Computed properties of Cd2ZnSe2Te (P-3m1)

The starting structure is that of CdSe (Fm-3m), with 1/3 of the Se replaced by Te and 1/3 of the Cd replaced by Zn in one ordered arrangement.

How was it computed?
VASP relaxed the cell in r2SCAN, with PBE PAW potentials (Zn, Se, Cd, Te), a 450 eV cutoff, Gaussian smearing of 0.1 eV. A copy was also relaxed with PBEsol (GPAW) and the machine-learned potential PET-OMat-S.

Computing times, on virtual CPUs of a shared server
Method | k-points | One run
r2SCAN (VASP) | 11×11×4 | not given
r2SCAN (GPAW) | 11×11×4 | 4.9 min on 6 CPUs
PBEsol (GPAW) | 11×11×4 | 4.3 min on 2 CPUs
PET-OMat-S | n/a | under 1 s on 1 CPU
One run is the wall time to compute the 6-atom cell from scratch, at fixed geometry with those k-points, plus any analysis of its bands, orbitals and charges, which differs between methods.

A machine-learned potential finds that this structure, once disturbed, distorts and gains at least 85 meV per atom. The density of states is a broadened average over interpolated bands, and can be 20% or more from the value at the Fermi level itself.

What does the calculation predict?
Property | Method and value
Formation energy (eV/atom) | r2SCAN gives −0.476, PBEsol gives −0.349, PET-OMat-S gives −0.358
Volume per atom (Å³) | r2SCAN gives 23.22, PBEsol gives 22.31, PET-OMat-S gives 23.87
Density of states at E_F (states/eV per atom) | r2SCAN gives 0.18, PBEsol gives 0.24

It has no band gap in r2SCAN.

What is known of its stability?
At 0 K, PET-OMat-S finds it unstable, with imaginary vibration at the zone centre (down to 39i cm⁻¹).

Where are the atoms?
Trigonal, P-3m1 (No. 164), with a = 4.005 Å, c = 10.028 Å
Zn 1b (0, 0, 1/2)
Se 2d (1/3, 2/3, 0.3555)
Cd 2d (2/3, 1/3, 0.1902)
Te 1a (0, 0, 0)